Relaxed structures: Bi3AsS6

In Bi3AsS6, one S atom in 24 (next to 1 As and 3 Bi) was replaced by Se, Sb or Te. All runs used one cell of 40 atoms, in which the atoms and the lattice relaxed.

Bi3AsS6 (Cmc21), relaxed in r2SCAN:
{"group": "Cmc2_1", "cell": {"a": 10.921, "b": 13.713, "c": 7.044}, "sites": [["As", "4a", 0, 0.1682, 0.3986], ["Bi", "4a", 0, 0.3912, 0.9949], ["Bi", "8b", 0.1951, 0.1129, 0.9875], ["S", "4a", 0, 0.0321, 0.1852], ["S", "4a", 0, 0.2285, 0.8037], ["S", "8b", 0.1551, 0.256, 0.2667], ["S", "8b", 0.1709, 0.4734, 0.7702]]}

Bi3AsS6 (Cmc21), relaxed in r2SCAN+D3(BJ)-ATM:
{"group": "Cmc2_1", "cell": {"a": 10.869, "b": 13.626, "c": 6.946}, "sites": [["As", "4a", 0, 0.3326, 0.9053], ["Bi", "4a", 0, 0.1076, 0.5012], ["Bi", "8b", 0.1933, 0.3882, 0.4825], ["S", "4a", 0, 0.2698, 0.2999], ["S", "4a", 0, 0.4707, 0.6872], ["S", "8b", 0.1555, 0.2449, 0.769], ["S", "8b", 0.1695, 0.0264, 0.2673]]}

Bi3AsS6 (Cmc21), relaxed in r2SCAN0:
{"group": "Cmc2_1", "cell": {"a": 10.863, "b": 13.726, "c": 7.071}, "sites": [["As", "4a", 0, 0.3329, 0.8935], ["Bi", "4a", 0, 0.1097, 0.4829], ["Bi", "8b", 0.1968, 0.3849, 0.4949], ["S", "4a", 0, 0.2712, 0.3056], ["S", "4a", 0, 0.4652, 0.6818], ["S", "8b", 0.1543, 0.2449, 0.7668], ["S", "8b", 0.1731, 0.0277, 0.272]]}

Se substituting for S (next to 1 As and 3 Bi) in Bi3AsS6 (Cmc21), 1 in 24, relaxed in HSE06:
40
Lattice="-10.8835 0 0 5.4418 -7.0019 7.1386 5.4418 6.9124 7.0496" pbc="T T T"
S -9.024 -0.387 1.616
S -1.859 -0.387 1.616
S -5.442 -0.552 2.308
Bi -7.734 -1.465 3.585
Bi -3.15 -1.465 3.585
Bi 0 1.505 3.591
As -5.442 2.331 4.416
S 0 3.787 4.776
S -1.711 -3.474 5.244
S 1.711 -3.474 5.244
Se -5.442 -3.298 5.151
S -1.85 0.423 5.151
S 1.85 0.423 5.151
S -3.738 3.539 5.309
S 3.738 3.539 5.309
S -5.442 0.496 5.843
Bi 5.442 5.331 7.064
Bi -2.095 -5.36 7.154
Bi 2.095 -5.36 7.154
Bi 0 -1.582 7.204
Bi -3.342 1.654 7.221
Bi 3.342 1.654 7.221
As 5.442 -2.529 7.432
As 0 4.489 7.929
S 0 -3.847 8.467
S -3.78 -3.588 8.535
S 3.78 -3.588 8.535
S 5.442 3.129 8.478
S -1.817 -0.388 8.728
S 1.817 -0.388 8.728
S -1.675 3.312 8.883
S 1.675 3.312 8.883
S 5.442 -0.326 9.486
Bi 3.441 -1.66 10.517
Bi 7.442 -1.66 10.517
Bi 0 1.142 10.8
As 5.442 2.229 11.391
S 1.888 0.131 12.307
S 8.995 0.131 12.307
S 5.442 0.419 12.88

Se substituting for S (next to 1 As and 3 Bi) in Bi3AsS6 (Cmc21), 1 in 24, relaxed in PBEsol:
40
Lattice="-10.8246 0 0 5.4123 -6.756 6.7891 5.4123 6.7948 6.8269" pbc="T T T"
S -9.042 -0.315 1.609
S -1.782 -0.315 1.609
S -5.412 -0.322 2.12
Bi 0 1.463 3.265
Bi -7.53 -1.413 3.563
Bi -3.295 -1.413 3.563
As -5.412 2.276 4.038
S 0 3.662 4.819
S -1.697 -3.319 4.928
S 1.697 -3.319 4.928
Se -5.412 -3.173 4.911
S -1.804 0.398 5.032
S 1.804 0.398 5.032
S -3.719 3.469 5.027
S 3.719 3.469 5.027
S -5.412 0.377 5.549
Bi 0 -1.439 6.624
Bi -5.412 5.377 6.658
Bi -2.021 -5.256 6.944
Bi 2.021 -5.256 6.944
Bi -3.375 1.531 7.031
Bi 3.375 1.531 7.031
As 5.412 -2.297 7.281
As 0 4.525 7.431
S 0 -3.642 8.158
S 5.412 3.175 8.248
S -3.72 -3.425 8.333
S 3.72 -3.425 8.333
S -1.777 -0.356 8.411
S 1.777 -0.356 8.411
S -1.686 3.344 8.447
S 1.686 3.344 8.447
S 5.412 -0.166 8.99
Bi 0 1.287 10.033
Bi 3.417 -1.459 10.346
Bi 7.408 -1.459 10.346
As 5.412 2.281 10.732
S 1.813 0.323 11.822
S 9.011 0.323 11.822
S 5.412 0.352 12.349

Se substituting for S (next to 1 As and 3 Bi) in Bi3AsS6 (Cmc21), 1 in 24, relaxed in r2SCAN:
40
Lattice="-10.9139 0 0 5.4569 -6.9562 7.0753 5.4569 6.9172 7.0361" pbc="T T T"
S -9.064 -0.377 1.61
S -1.85 -0.377 1.61
S -5.457 -0.503 2.27
Bi 0 1.519 3.531
Bi -7.734 -1.45 3.601
Bi -3.18 -1.45 3.601
As -5.457 2.326 4.355
S 0 3.781 4.805
Se -5.457 -3.273 5.118
S -1.848 0.43 5.138
S 1.848 0.43 5.138
S -1.716 -3.429 5.196
S 1.716 -3.429 5.196
S -3.75 3.544 5.252
S 3.75 3.544 5.252
S -5.457 0.48 5.808
Bi -5.457 5.359 6.989
Bi -2.098 -5.356 7.142
Bi 2.098 -5.356 7.142
Bi 0 -1.554 7.094
Bi -3.36 1.643 7.212
Bi 3.36 1.643 7.212
As 5.457 -2.494 7.417
As 0 4.521 7.877
S 0 -3.8 8.43
S -3.777 -3.559 8.513
S 3.777 -3.559 8.513
S 5.457 3.168 8.455
S -1.814 -0.364 8.676
S 1.814 -0.364 8.676
S -1.685 3.336 8.833
S 1.685 3.336 8.833
S 5.457 -0.267 9.405
Bi 3.45 -1.595 10.512
Bi 7.464 -1.595 10.512
Bi 0 1.197 10.657
As 5.457 2.274 11.315
S 1.893 0.198 12.227
S 9.021 0.198 12.227
S 5.457 0.435 12.82

Se substituting for S (next to 1 As and 3 Bi) in Bi3AsS6 (Cmc21), 1 in 24, relaxed in r2SCAN+D3(BJ)-ATM:
40
Lattice="-10.8603 0 0 5.4302 -6.8699 6.9653 5.4302 6.8731 6.9678" pbc="T T T"
S -9.038 -0.368 1.604
S -1.823 -0.368 1.604
S -5.43 -0.446 2.211
Bi 0 1.509 3.449
Bi -7.664 -1.429 3.594
Bi -3.196 -1.429 3.594
As -5.43 2.3 4.25
S 0 3.738 4.802
Se -5.43 -3.236 5.043
S -1.71 -3.377 5.11
S 1.71 -3.377 5.11
S -1.831 0.432 5.096
S 1.831 0.432 5.096
S -3.73 3.515 5.158
S 3.73 3.515 5.158
S -5.43 0.453 5.72
Bi 0 -1.508 6.938
Bi -5.43 5.359 6.87
Bi -2.078 -5.313 7.078
Bi 2.078 -5.313 7.078
Bi -3.36 1.624 7.149
Bi 3.36 1.624 7.149
As 5.43 -2.432 7.34
As 0 4.528 7.75
S 0 -3.728 8.331
S -3.746 -3.499 8.427
S 3.746 -3.499 8.427
S 5.43 3.184 8.366
S -1.795 -0.347 8.576
S 1.795 -0.347 8.576
S -1.682 3.341 8.711
S 1.682 3.341 8.711
S 5.43 -0.209 9.259
Bi 3.435 -1.532 10.433
Bi 7.425 -1.532 10.433
Bi 0 1.224 10.439
As 5.43 2.285 11.142
S 1.878 0.256 12.072
S 8.982 0.256 12.072
S 5.43 0.436 12.653

Se substituting for S (next to 1 As and 3 Bi) in Bi3AsS6 (Cmc21), 1 in 24, relaxed in r2SCAN0:
40
Lattice="-10.8478 0 0 5.4239 -7.0516 7.1636 5.4239 6.9152 7.029" pbc="T T T"
S -8.982 -0.412 1.612
S -1.866 -0.412 1.612
S -5.424 -0.561 2.335
Bi -7.722 -1.469 3.567
Bi -3.126 -1.469 3.567
Bi 0 1.508 3.617
As -5.424 2.308 4.428
S 0 3.778 4.763
S -1.853 0.426 5.14
S 1.853 0.426 5.14
Se -5.424 -3.345 5.169
S -1.711 -3.534 5.257
S 1.711 -3.534 5.257
S -3.727 3.517 5.305
S 3.727 3.517 5.305
S -5.424 0.487 5.852
Bi 5.424 5.299 7.093
Bi -2.088 -5.381 7.159
Bi 2.088 -5.381 7.159
Bi -3.322 1.655 7.206
Bi 3.322 1.655 7.206
Bi 0 -1.615 7.253
As 5.424 -2.571 7.42
As 0 4.498 7.915
S 0 -3.86 8.499
S -3.773 -3.62 8.521
S 3.773 -3.62 8.521
S 5.424 3.123 8.487
S -1.833 -0.427 8.72
S 1.833 -0.427 8.72
S -1.662 3.314 8.851
S 1.662 3.314 8.851
S 5.424 -0.379 9.502
Bi 3.425 -1.71 10.491
Bi 7.422 -1.71 10.491
Bi 0 1.111 10.869
As 5.424 2.177 11.41
S 1.889 0.097 12.322
S 8.959 0.097 12.322
S 5.424 0.384 12.891

Sb substituting for S (next to 1 As and 3 Bi) in Bi3AsS6 (Cmc21), 1 in 24, spin-polarized, relaxed in HSE06:
40
Lattice="-10.7831 0 0 5.3916 -7.0518 7.2642 5.3916 6.9758 7.1895" pbc="T T T"
S -8.955 -0.354 1.585
S -1.828 -0.354 1.585
S -5.392 -0.531 2.314
Bi -7.691 -1.399 3.591
Bi -3.092 -1.399 3.591
Bi 0 1.557 3.639
As -5.392 2.362 4.557
S 0 3.829 4.859
Sb -5.392 -3.326 5.148
S -1.864 0.466 5.18
S 1.864 0.466 5.18
S -1.736 -3.493 5.356
S 1.736 -3.493 5.356
S -3.698 3.586 5.437
S 3.698 3.586 5.437
S -5.392 0.532 5.99
Bi -5.392 5.361 7.171
Bi -2.086 -5.378 7.281
Bi 2.086 -5.378 7.281
Bi 0 -1.601 7.363
Bi -3.299 1.699 7.353
Bi 3.299 1.699 7.353
As 5.392 -2.595 7.697
As 0 4.515 8.122
S 0 -3.881 8.601
S 5.392 3.137 8.607
S -3.717 -3.638 8.767
S 3.717 -3.638 8.767
S -1.879 -0.428 8.802
S 1.879 -0.428 8.802
S -1.674 3.358 9.087
S 1.674 3.358 9.087
S 5.392 -0.3 9.758
Bi 3.405 -1.676 10.715
Bi 7.378 -1.676 10.715
Bi 0 0.99 11.017
As 5.392 2.271 11.659
S 1.895 0.096 12.555
S 8.888 0.096 12.555
S 5.392 0.476 13.141

Sb substituting for S (next to 1 As and 3 Bi) in Bi3AsS6 (Cmc21), 1 in 24, spin-polarized, relaxed in PBEsol (doubtful):
40
Lattice="-10.6794 0 0 5.3397 -6.7574 6.8892 5.3397 6.8817 7.0093" pbc="T T T"
S -8.978 -0.263 1.594
S -1.701 -0.263 1.594
S -5.34 -0.33 2.107
Bi 0 1.515 3.36
Bi -7.468 -1.354 3.611
Bi -3.212 -1.354 3.611
As -5.34 2.322 4.205
S 0 3.739 4.912
Sb -5.34 -3.254 5.001
S -1.728 -3.299 5.035
S 1.728 -3.299 5.035
S -1.791 0.428 5.122
S 1.791 0.428 5.122
S -3.649 3.529 5.159
S 3.649 3.529 5.159
S -5.34 0.447 5.69
Bi 0 -1.425 6.751
Bi -5.34 5.469 6.772
Bi -2.031 -5.232 7.06
Bi 2.031 -5.232 7.06
Bi -3.342 1.642 7.193
Bi 3.342 1.642 7.193
As 5.34 -2.32 7.486
As 0 4.58 7.71
S 0 -3.667 8.249
S 5.34 3.245 8.365
S -3.625 -3.399 8.528
S 3.625 -3.399 8.528
S -1.78 -0.336 8.516
S 1.78 -0.336 8.516
S -1.687 3.415 8.726
S 1.687 3.415 8.726
S 5.34 0.014 9.269
Bi 0 1.175 10.173
Bi 3.391 -1.413 10.515
Bi 7.288 -1.413 10.515
As 5.34 2.329 11.043
S 1.82 0.365 12.022
S 8.859 0.365 12.022
S 5.34 0.499 12.621

Sb substituting for S (next to 1 As and 3 Bi) in Bi3AsS6 (Cmc21), 1 in 24, spin-polarized, relaxed in r2SCAN:
40
Lattice="-10.8184 0 0 5.4092 -6.986 7.1824 5.4092 6.9908 7.1863" pbc="T T T"
S -9.007 -0.338 1.576
S -1.812 -0.338 1.576
S -5.409 -0.477 2.271
Bi -7.692 -1.393 3.605
Bi -3.127 -1.393 3.605
Bi 0 1.573 3.604
As -5.409 2.362 4.493
S 0 3.829 4.904
Sb -5.409 -3.294 5.128
S -1.859 0.464 5.185
S 1.859 0.464 5.185
S -1.738 -3.425 5.291
S 1.738 -3.425 5.291
S -3.711 3.596 5.372
S 3.711 3.596 5.372
S -5.409 0.525 5.959
Bi -5.409 5.405 7.107
Bi 0 -1.55 7.237
Bi -2.092 -5.357 7.254
Bi 2.092 -5.357 7.254
Bi -3.317 1.702 7.339
Bi 3.317 1.702 7.339
As 5.409 -2.55 7.683
As 0 4.569 8.067
S 0 -3.824 8.543
S 5.409 3.197 8.587
S -3.71 -3.59 8.743
S 3.71 -3.59 8.743
S -1.868 -0.382 8.748
S 1.868 -0.382 8.748
S -1.684 3.402 9.031
S 1.684 3.402 9.031
S 5.409 -0.196 9.676
Bi 3.417 -1.579 10.697
Bi 7.401 -1.579 10.697
Bi 0 1.078 10.859
As 5.409 2.339 11.579
S 1.903 0.194 12.448
S 8.915 0.194 12.448
S 5.409 0.521 13.076

Sb substituting for S (next to 1 As and 3 Bi) in Bi3AsS6 (Cmc21), 1 in 24, spin-polarized, relaxed in r2SCAN+D3(BJ)-ATM:
40
Lattice="-10.7691 0 0 5.3846 -6.9003 7.0619 5.3846 6.9509 7.1107" pbc="T T T"
S -8.987 -0.325 1.567
S -1.782 -0.325 1.567
S -5.385 -0.426 2.218
Bi 0 1.563 3.53
Bi -7.631 -1.375 3.593
Bi -3.138 -1.375 3.593
As -5.385 2.336 4.386
S 0 3.789 4.901
Sb -5.385 -3.264 5.06
S -1.84 0.462 5.148
S 1.84 0.462 5.148
S -1.734 -3.377 5.186
S 1.734 -3.377 5.186
S -3.692 3.568 5.272
S 3.692 3.568 5.272
S -5.385 0.505 5.866
Bi -5.385 5.411 6.985
Bi 0 -1.507 7.07
Bi -2.071 -5.311 7.173
Bi 2.071 -5.311 7.173
Bi -3.317 1.69 7.267
Bi 3.317 1.69 7.267
As 5.385 -2.488 7.594
As 0 4.581 7.931
S 0 -3.757 8.428
S 5.385 3.222 8.495
S -3.68 -3.528 8.645
S 3.68 -3.528 8.645
S -1.842 -0.363 8.642
S 1.842 -0.363 8.642
S -1.681 3.41 8.899
S 1.681 3.41 8.899
S 5.385 -0.124 9.514
Bi 3.406 -1.513 10.598
Bi 7.363 -1.513 10.598
Bi 0 1.117 10.628
As 5.385 2.346 11.381
S 1.886 0.256 12.27
S 8.883 0.256 12.27
S 5.385 0.525 12.89

Sb substituting for S (next to 1 As and 3 Bi) in Bi3AsS6 (Cmc21), 1 in 24, spin-polarized, relaxed in r2SCAN0:
40
Lattice="-10.756 0 0 5.378 -7.0895 7.283 5.378 6.9726 7.1688" pbc="T T T"
S -8.924 -0.385 1.583
S -1.832 -0.385 1.583
S -5.378 -0.529 2.333
Bi -7.679 -1.395 3.57
Bi -3.077 -1.395 3.57
Bi 0 1.567 3.663
As -5.378 2.34 4.56
S 0 3.818 4.852
Sb -5.378 -3.358 5.161
S -1.866 0.466 5.165
S 1.866 0.466 5.165
S -1.731 -3.543 5.379
S 1.731 -3.543 5.379
S -3.69 3.56 5.429
S 3.69 3.56 5.429
S -5.378 0.522 5.991
Bi 5.378 5.323 7.193
Bi -2.076 -5.401 7.291
Bi 2.076 -5.401 7.291
Bi -3.284 1.695 7.336
Bi 3.284 1.695 7.336
Bi 0 -1.629 7.398
As 5.378 -2.64 7.689
As 0 4.526 8.092
S 0 -3.889 8.629
S 5.378 3.127 8.609
S -3.711 -3.667 8.76
S 3.711 -3.667 8.76
S -1.894 -0.462 8.793
S 1.894 -0.462 8.793
S -1.663 3.364 9.037
S 1.663 3.364 9.037
S 5.378 -0.348 9.767
Bi 3.389 -1.708 10.692
Bi 7.367 -1.708 10.692
Bi 0 0.959 11.066
As 5.378 2.226 11.676
S 1.902 0.07 12.564
S 8.854 0.07 12.564
S 5.378 0.439 13.145

Te substituting for S (next to 1 As and 3 Bi) in Bi3AsS6 (Cmc21), 1 in 24, relaxed in HSE06:
40
Lattice="-10.8876 0 0 5.4438 -6.9307 7.0492 5.4438 7.1244 7.2404" pbc="T T T"
S -9.033 -0.129 1.656
S -1.855 -0.129 1.656
S -5.444 -0.492 2.252
Bi -7.619 -1.555 3.515
Bi -3.269 -1.555 3.515
Bi 0 1.702 3.596
As -5.444 2.519 4.54
S -1.649 -3.409 4.815
S 1.649 -3.409 4.815
S 0 3.869 5.065
Te -5.444 -3.236 5.198
S -1.888 0.491 5.205
S 1.888 0.491 5.205
S -3.775 3.694 5.494
S 3.775 3.694 5.494
S -5.444 0.667 5.977
Bi -2.001 -5.25 6.815
Bi 2.001 -5.25 6.815
Bi 0 -1.425 7.181
Bi -3.13 1.573 7.185
Bi 3.13 1.573 7.185
Bi 5.444 5.852 7.471
As 0 4.817 8.026
As 5.444 -2.24 8.067
S 0 -3.767 8.248
S -1.856 -0.384 8.732
S 1.856 -0.384 8.732
S 5.444 3.469 8.813
S -3.749 -3.487 8.908
S 3.748 -3.487 8.908
S -1.709 3.617 8.929
S 1.709 3.617 8.929
S 5.444 -0.376 9.57
Bi 3.363 -1.6 10.838
Bi 7.525 -1.6 10.838
Bi 0 1.457 10.823
As 5.444 2.675 10.908
S 1.851 0.389 12.347
S 9.037 0.389 12.347
S 5.444 0.507 13.139

Te substituting for S (next to 1 As and 3 Bi) in Bi3AsS6 (Cmc21), 1 in 24, relaxed in PBEsol:
40
Lattice="-10.82 0 0 5.41 -6.7721 6.8454 5.41 6.8572 6.9287" pbc="T T T"
S -9.025 -0.191 1.587
S -1.795 -0.191 1.587
S -5.41 -0.348 2.15
Bi 0 1.52 3.289
Bi -7.54 -1.401 3.549
Bi -3.28 -1.401 3.549
As -5.41 2.351 4.221
S -1.675 -3.306 4.818
S 1.675 -3.306 4.818
S 0 3.681 4.919
Te -5.41 -3.22 5.007
S -1.82 0.421 5.09
S 1.82 0.421 5.09
S -3.724 3.535 5.22
S 3.724 3.535 5.22
S -5.41 0.461 5.646
Bi 0 -1.45 6.67
Bi -5.41 5.573 6.796
Bi -1.981 -5.226 6.854
Bi 1.981 -5.226 6.854
Bi -3.276 1.508 7.112
Bi 3.276 1.508 7.112
As 5.41 -2.232 7.601
As 0 4.596 7.568
S 0 -3.687 8.127
S 5.41 3.241 8.435
S -3.702 -3.428 8.539
S 3.702 -3.428 8.539
S -1.797 -0.419 8.473
S 1.797 -0.419 8.473
S -1.701 3.387 8.565
S 1.701 3.387 8.565
S 5.41 -0.2 9.149
Bi 0 1.255 10.067
Bi 3.418 -1.492 10.537
Bi 7.402 -1.492 10.537
As 5.41 2.429 10.63
S 1.775 0.34 11.92
S 9.045 0.34 11.92
S 5.41 0.291 12.569

Te substituting for S (next to 1 As and 3 Bi) in Bi3AsS6 (Cmc21), 1 in 24, relaxed in r2SCAN:
40
Lattice="-10.9197 0 0 5.4599 -6.9316 7.0338 5.4599 7.0745 7.1747" pbc="T T T"
S -9.059 -0.151 1.624
S -1.861 -0.151 1.624
S -5.46 -0.474 2.257
Bi 0 1.658 3.515
Bi -7.651 -1.516 3.552
Bi -3.269 -1.516 3.552
As -5.46 2.483 4.489
S -1.665 -3.399 4.836
S 1.665 -3.399 4.836
S 0 3.819 5.036
Te -5.46 -3.241 5.184
S -1.88 0.469 5.182
S 1.88 0.469 5.182
S -3.779 3.666 5.445
S 3.779 3.666 5.445
S -5.46 0.613 5.92
Bi -2.002 -5.285 6.855
Bi 2.002 -5.285 6.855
Bi 0 -1.454 7.094
Bi -3.166 1.556 7.193
Bi 3.166 1.556 7.193
Bi 5.46 5.795 7.3
As 5.46 -2.269 7.977
As 0 4.758 7.955
S 0 -3.778 8.26
S -1.85 -0.404 8.696
S 1.85 -0.404 8.696
S 5.46 3.415 8.742
S -3.753 -3.506 8.834
S 3.753 -3.506 8.834
S -1.716 3.546 8.863
S 1.716 3.546 8.863
S 5.46 -0.359 9.507
Bi 0 1.404 10.673
Bi 3.394 -1.601 10.802
Bi 7.526 -1.601 10.802
As 5.46 2.634 10.858
S 1.837 0.351 12.274
S 9.083 0.351 12.274
S 5.46 0.423 13.044

Te substituting for S (next to 1 As and 3 Bi) in Bi3AsS6 (Cmc21), 1 in 24, relaxed in r2SCAN+D3(BJ)-ATM:
40
Lattice="-10.8629 0 0 5.4314 -6.8688 6.9638 5.4314 6.9866 7.0799" pbc="T T T"
S -9.015 -0.164 1.598
S -1.848 -0.164 1.598
S -5.431 -0.439 2.217
Bi 0 1.613 3.429
Bi -7.599 -1.476 3.558
Bi -3.264 -1.476 3.558
As -5.431 2.429 4.394
S -1.662 -3.359 4.817
S 1.662 -3.359 4.817
S 0 3.75 4.991
Te -5.431 -3.229 5.121
S -1.857 0.453 5.14
S 1.857 0.453 5.14
S -3.754 3.613 5.36
S 3.754 3.613 5.36
S -5.431 0.556 5.813
Bi -1.993 -5.263 6.839
Bi 1.993 -5.263 6.839
Bi 0 -1.46 6.958
Bi 5.431 5.721 7.121
Bi -3.182 1.524 7.155
Bi 3.182 1.524 7.155
As 0 4.688 7.827
As 5.431 -2.235 7.863
S 0 -3.747 8.212
S -1.833 -0.419 8.607
S 1.833 -0.419 8.607
S 5.431 3.36 8.628
S -3.727 -3.472 8.727
S 3.727 -3.472 8.727
S -1.712 3.478 8.748
S 1.712 3.478 8.748
S 5.431 -0.322 9.377
Bi 0 1.368 10.455
Bi 3.389 -1.575 10.713
Bi 7.474 -1.575 10.713
As 5.431 2.578 10.747
S 1.812 0.347 12.13
S 9.051 0.347 12.13
S 5.431 0.367 12.873

Te substituting for S (next to 1 As and 3 Bi) in Bi3AsS6 (Cmc21), 1 in 24, relaxed in r2SCAN0:
40
Lattice="-10.85 0 0 5.425 -6.918 7.0272 5.425 7.1789 7.2843" pbc="T T T"
S -9.002 -0.131 1.67
S -1.848 -0.131 1.67
S -5.425 -0.467 2.242
Bi -7.581 -1.556 3.491
Bi -3.269 -1.556 3.491
Bi 0 1.752 3.657
As -5.425 2.536 4.556
S -1.638 -3.404 4.774
S 1.638 -3.404 4.774
S 0 3.889 5.118
Te -5.425 -3.248 5.215
S -1.899 0.529 5.209
S 1.899 0.529 5.209
S -3.769 3.711 5.5
S 3.769 3.711 5.5
S -5.425 0.692 6.007
Bi -1.999 -5.223 6.762
Bi 1.999 -5.223 6.762
Bi 0 -1.41 7.21
Bi -3.109 1.583 7.185
Bi 3.109 1.583 7.185
Bi 5.425 5.906 7.571
As 5.425 -2.203 8.114
As 0 4.904 8.066
S 0 -3.742 8.23
S -1.861 -0.376 8.731
S 1.861 -0.376 8.731
S 5.425 3.537 8.842
S -3.732 -3.447 8.941
S 3.732 -3.447 8.941
S -1.709 3.713 8.949
S 1.709 3.713 8.949
S 5.425 -0.356 9.578
Bi 3.334 -1.569 10.851
Bi 7.516 -1.569 10.851
Bi 0 1.54 10.891
As 5.425 2.742 10.914
S 1.871 0.461 12.35
S 8.979 0.461 12.35
S 5.425 0.599 13.159
